Tetragonal Mg2CuAu4 from first principles

Mg2CuAu4 was modelled from Mg2RhAu4 (I4/mmm) by replacing Rh by Cu.

We optimised the atoms and lattice with plane-wave r2SCAN in our DFT code, keeping the symmetry. For comparison we relaxed it with the hybrid HSE06 (our DFT code) and PBEsol (our DFT code).

Computing times, on virtual CPUs of a shared AMD EPYC server
Method | k-points | One run
r2SCAN (our DFT code) | 9×9×9 | 69 s on 1 CPU
PBEsol (our DFT code) | 9×9×9 | 40 s on 1 CPU
TM (VASP) | 9×9×9 | not given
r2SCAN+rVV10 (our DFT code) | 9×9×9 | 36 s on 1 CPU
HSEsol (our DFT code) | 7×7×7 | 39 s on 6 CPUs
HSE06 (our DFT code) | 7×7×7 | 32 s on 8 CPUs
One run is the wall time to compute the 7-atom cell from scratch, at fixed geometry with those k-points, plus any analysis of its bands, orbitals and charges, which differs between methods.

The resistivity is only the part that phonons cause in a perfect, ordered crystal, by the Boltzmann equation with harmonic phonons and no thermal expansion. In tests, half of 74 compounds measured 1.1 to 2 times r2SCAN's value, or 1.2 to 2.1 times PBEsol's, in part from their defects. A quarter measured more, carbides often several times as much, and a few about a third less than was computed. Spin-orbit coupling is left out, and can matter with Au: in tests with Ta, W, Re, Ir and Pt, leaving it out put the resistivity 4 to 36% low. The mean over directions is the inverse of the mean conductivity, and is near a polycrystal's value. HSE06 tends to make a metal's bands too wide and its moments too large, so a GGA is often nearer to measurement.

{"space_group": "I4/mmm (No. 139)", "abc_angstrom": [5.674, 5.674, 7.69], "angles": [90, 90, 90], "sites": [["Mg", "4c", 0, 0.5, 0], ["Cu", "2a", 0, 0, 0], ["Au", "8f", 0.25, 0.25, 0.25]]}

At 0 K, r2SCAN finds an imaginary vibration in a supercell of 56 atoms, which may only come from too few k-points, though PBEsol finds no imaginary vibration in a supercell of 56 atoms.

Method | Formation energy (eV/atom) | Volume per atom (Å³) | Resistivity from phonons at 300 K (mean over directions), in μΩ cm | Bulk modulus (GPa)
r2SCAN | −0.343 | 17.68 | n/a | n/a
HSE06 | −0.333 | 17.93 | n/a | n/a
PBEsol | −0.329 | 17.37 | 6.7 | 113

It has no band gap in r2SCAN. It has none in HSEsol or HSE06 either. Local-orbital vdW-DF2 in the program SIESTA has no result, as it relaxes the crystal to another structure.